Computed properties of EuFe2PAs (I4mm)

The starting structure is that of CaFe2As2 (I4/mmm), with half of the As replaced by P and Ca replaced by Eu in one ordered arrangement.

We optimised the atoms and lattice with plane-wave PBE in VASP, keeping the symmetry. We then ran r2SCAN+rVV10 (VASP) on the result. For comparison we relaxed it with the machine-learned potential SevenNet-0.

Computing times, on virtual CPUs of a shared server
Method | k-points | One run
PBE (VASP) | 10×10×10 | 3.4 min on 8 CPUs
r2SCAN+rVV10 (VASP) | 10×10×10 | 37 min on 4 CPUs
SevenNet-0 | n/a | under 1 s on 1 CPU
One run is the wall time to compute the 5-atom cell from scratch, at fixed geometry with those k-points, plus any analysis of its bands, orbitals and charges, which differs between methods.

The formation energy's elemental references include orthorhombic P. PBE: Without U the 4f levels lie too near the Fermi level. r2SCAN+rVV10: Without U the 4f levels lie too near the Fermi level. Bulk EuFe2PAs was computed with parallel spins. At its relaxed geometry under PBE, one antiparallel start ends about 20 meV per magnetic atom higher, and no other order was tried. The k-mesh alone can make changes of about 3% in the density of states, so its trend here is hardly resolved.

Property | Method and value
Formation energy (eV/atom) | PBE gives −0.768, SevenNet-0 gives −0.804
Spin moment per atom (μB) | PBE gives 1.36, r2SCAN+rVV10 gives 2.06
Volume per atom (Å³) | PBE gives 16.11, SevenNet-0 gives 16.22
Bulk modulus (GPa) | SevenNet-0 gives 68

It has no band gap in PBE, and the states at the Fermi level are mainly Eu f and Fe d.

At 0 K, SevenNet-0 finds no imaginary vibration in a supercell of 40 atoms.

data_EuFe2PAs
_symmetry_space_group_name_H-M 'I4mm'
_symmetry_Int_Tables_number 107
_cell_length_a 3.882
_cell_length_b 3.882
_cell_length_c 10.69
_cell_angle_alpha 90
_cell_angle_beta 90
_cell_angle_gamma 90
loop_
_atom_site_label
_atom_site_fract_x
_atom_site_fract_y
_atom_site_fract_z
P1 0 0 0.8519
Fe1 0 0.5 0.2568
As1 0 0 0.138
Eu1 0 0 0.4966